Crystal record: Y2Pd5SiGe (P4mm)

This crystal was modelled from Y2Pd5Si2 (P4/mmm) by replacing 50% of the Si by Ge in an ordered pattern.

r2SCAN: meta-GGA DFT (our DFT code), gave the structure
HSE06: hybrid DFT (our DFT code), at the r2SCAN geometry
PBEsol: plane-wave DFT (VASP), relaxed for itself
MACE-MPA-0: machine-learned potential, relaxed for itself

Computing times, on virtual CPUs of a shared AMD EPYC server
Method | k-points | One run
r2SCAN (our DFT code) | 8×8×4 | 76 s on 1 CPU
r2SCAN (VASP) | 8×8×4 | not given
PBEsol (VASP) | 8×8×4 | not given
MS-PBEl (VASP) | 8×8×4 | not given
r2SCAN+SOC (our DFT code) | 8×8×4 | 1.7 min on 2 CPUs
HSE06 (our DFT code) | 8×8×4 | 1.9 min on 8 CPUs
MACE-MPA-0 | n/a | under 1 s on 1 CPU
One run is the wall time to compute the 9-atom cell from scratch, at fixed geometry with those k-points, plus any analysis of its bands, orbitals and charges, which differs between methods.

HSE06 tends to make a metal's bands too wide and its moments too large, so a GGA is often nearer to measurement. The density of states is a broadened average over interpolated bands, and can be 20% or more from the value at the Fermi level itself.

data_Y2Pd5SiGe
_symmetry_space_group_name_H-M 'P4mm'
_symmetry_Int_Tables_number 99
_cell_length_a 4.159
_cell_length_b 4.159
_cell_length_c 9.033
_cell_angle_alpha 90
_cell_angle_beta 90
_cell_angle_gamma 90
loop_
_atom_site_label
_atom_site_fract_x
_atom_site_fract_y
_atom_site_fract_z
Ge1 0.5 0.5 0.3755
Si1 0.5 0.5 0.6383
Y1 0 0 0.9995
Y2 0 0 0.5006
Pd1 0.5 0.5 0.9976
Pd2 0 0.5 0.2246
Pd3 0 0.5 0.7696

Method | Formation energy (eV/atom) | Volume per atom (Å³) | Bulk modulus (GPa) | Density of states within 0.4 eV of E_F (states/eV per atom)
r2SCAN | −0.939 | 17.36 | n/a | 0.34
HSE06 | n/a | n/a | n/a | 0.27
PBEsol | −0.933 | 16.95 | n/a | 0.36
MACE-MPA-0 | −0.895 | 17.75 | 119 | n/a

It has no band gap in r2SCAN. It has none in HSE06 either.

At 0 K, MACE-MPA-0 finds no imaginary vibration in a supercell of 36 atoms.